Relaxed structures: Lu2S3

In Lu2S3, every S atom was replaced by O, Se or Te. Each began in the structure of Lu2S3, and the atoms and the lattice relaxed within its symmetry.

Lu2S3 (R-3c), relaxed in TPSS (VASP) (doubtful: the result may have an error that comes from the set-up or the analysis):
{"group": "R-3c", "cell": {"a": 6.583, "c": 17.616}, "sites": [["Lu", "12c", 0, 0, 0.1501], ["S", "18e", 0, 0.305, 0.75]]}

Lu2S3 (R-3c), relaxed in optB88-vdW (CP2K):
{"group": "R-3c", "cell": {"a": 6.723, "c": 18.065}, "sites": [["Lu", "12c", 0, 0, 0.1505], ["S", "18e", 0, 0.3041, 0.75]]}

Lu2O3 (R-3c), relaxed in r2SCAN (VASP):
{"group": "R-3c", "cell": {"a": 5.652, "c": 14.887}, "sites": [["Lu", "12c", 0, 0, 0.1427], ["O", "18e", 0, 0.2942, 0.25]]}

Lu2O3 (R-3c), relaxed in TPSS (VASP) (doubtful: the result may have an error that comes from the set-up or the analysis):
{"group": "R-3c", "cell": {"a": 5.569, "c": 14.302}, "sites": [["Lu", "12c", 0, 0, 0.1402], ["O", "18e", 0, 0.2923, 0.25]]}

Lu2Se3 (R-3c), relaxed in TPSS (VASP) (doubtful: the result may have an error that comes from the set-up or the analysis):
{"group": "R-3c", "cell": {"a": 6.836, "c": 18.619}, "sites": [["Lu", "12c", 0, 0, 0.1541], ["Se", "18e", 0, 0.3121, 0.25]]}

Lu2Te3 (R-3c), relaxed in r2SCAN (VASP):
{"group": "R-3c", "cell": {"a": 7.535, "c": 20.658}, "sites": [["Lu", "12c", 0, 0, 0.1576], ["Te", "18e", 0, 0.3154, 0.75]]}

Lu2Te3 (R-3c), relaxed in PBEsol (VASP):
{"group": "R-3c", "cell": {"a": 7.426, "c": 20.46}, "sites": [["Lu", "12c", 0, 0, 0.1593], ["Te", "18e", 0, 0.319, 0.25]]}

Lu2Te3 (R-3c), relaxed in TPSS (VASP) (doubtful: the result may have an error that comes from the set-up or the analysis):
{"group": "R-3c", "cell": {"a": 7.244, "c": 20.3}, "sites": [["Lu", "12c", 0, 0, 0.1618], ["Te", "18e", 0, 0.327, 0.75]]}

Lu2Se3 (R-3c), held on the lattice of Lu2S3, relaxed in r2SCAN (VASP):
{"group": "R-3c", "cell": {"a": 6.728, "c": 18.207}, "sites": [["Lu", "12c", 0, 0, 0.1541], ["Se", "18e", 0, 0.3136, 0.25]]}

Lu2Se3 (R-3c), held on the lattice of Lu2S3, relaxed in PBEsol (VASP):
{"group": "R-3c", "cell": {"a": 6.668, "c": 18.018}, "sites": [["Lu", "12c", 0, 0, 0.1548], ["Se", "18e", 0, 0.3151, 0.25]]}

Lu2Se3 (R-3c), held on the lattice of Lu2S3, relaxed in TPSS (VASP) (doubtful: the result may have an error that comes from the set-up or the analysis):
{"group": "R-3c", "cell": {"a": 6.583, "c": 17.616}, "sites": [["Lu", "12c", 0, 0, 0.1549], ["Se", "18e", 0, 0.3177, 0.75]]}
